In4GaP3Sb2 (Imm2)

The starting structure is that of InP (F-43m), with 1/5 of the In replaced by Ga and 2/5 of the P replaced by Sb in one ordered arrangement.

r2SCAN: meta-GGA DFT (our DFT code), gave the structure
G0W0@r2SCAN: many-body GW (VASP), at the r2SCAN geometry

Computing times, on virtual CPUs of a shared AMD EPYC server
Method | k-points | One run
r2SCAN (our DFT code) | 7×7×7 | 3.9 min on 1 CPU
TASK (VASP) | 7×7×7 | not given
r2SCAN+SOC (our DFT code) | 7×7×7 | 5.5 min on 4 CPUs
HISS (our DFT code) | 4×4×4 | 2.5 min on 2 CPUs
HSE06 (our DFT code) | 7×7×7 | 85 s on 16 CPUs
G0W0@r2SCAN (VASP) | 3×3×3 | not given
evGW@r2SCAN (VASP) | 2×2×2 | not given
One run is the wall time to compute the 10-atom cell from scratch, at fixed geometry with those k-points, plus any analysis of its bands, orbitals and charges, which differs between methods.

The G0W0@r2SCAN gap is rough, as its basis and k-mesh aren't fully converged. Spin-orbit coupling is left out of the properties listed below, though the crystal holds Sb. The formation energy's elemental references include orthorhombic P. For the thermal conductivity, force constants were fitted to randomly displaced supercells, with k-meshes of their own, for the phonons' Boltzmann equation with three-phonon, four-phonon and isotope scattering. The crystal is perfect, ordered and at its 0 K volume, and conduction and scattering by electrons are left out. With r2SCAN or PBEsol, half of about 90 measured crystals came within a fifth and nine in ten within a factor of 2, not counting the softest and most anharmonic, for which no value is given. Where a gap was too narrow for Born charges, long-range dipole forces are left out, which in tests changed a value by up to about 10%. A random alloy can conduct several times less than an ordered one, and tens of times less if its masses differ widely. A learned potential lacks long-range dipole forces, and is typically 10 to 25% from DFT.

data_In4GaP3Sb2
_symmetry_space_group_name_H-M 'Imm2'
_symmetry_Int_Tables_number 44
_cell_length_a 4.286
_cell_length_b 4.306
_cell_length_c 30.428
_cell_angle_alpha 90
_cell_angle_beta 90
_cell_angle_gamma 90
loop_
_atom_site_label
_atom_site_fract_x
_atom_site_fract_y
_atom_site_fract_z
P1 0 0.5 0.353
P2 0.5 0 0.4474
P3 0.5 0 0.0416
Ga1 0 0 0.8122
In1 0 0 0.9942
In2 0 0 0.5886
In3 0 0 0.204
In4 0 0 0.4003
Sb1 0 0.5 0.1467
Sb2 0.5 0 0.2621

At 0 K, r2SCAN finds no imaginary vibration at the zone centre.

Method | Band gap (eV) | Formation energy (eV/atom) | Volume per atom (Å³) | Mean lattice thermal conductivity at 300 K (W/(m K))
r2SCAN | 0.14 | −0.278 | 28.08 | 10.7
G0W0@r2SCAN | 0.48 | n/a | n/a | n/a

The r2SCAN gap is so narrow that the bands may be crossed or inverted. evGW@r2SCAN tends to overestimate gaps. The self-consistent evGW@r2SCAN in the program VASP gives a band gap of 0.60 eV. PBEsol in our DFT code disagrees on the formation energy, giving −0.128 eV/atom. The machine-learned potential PET-OMat-S disagrees on the mean lattice thermal conductivity at 300 K, giving 7.9 W/(m K).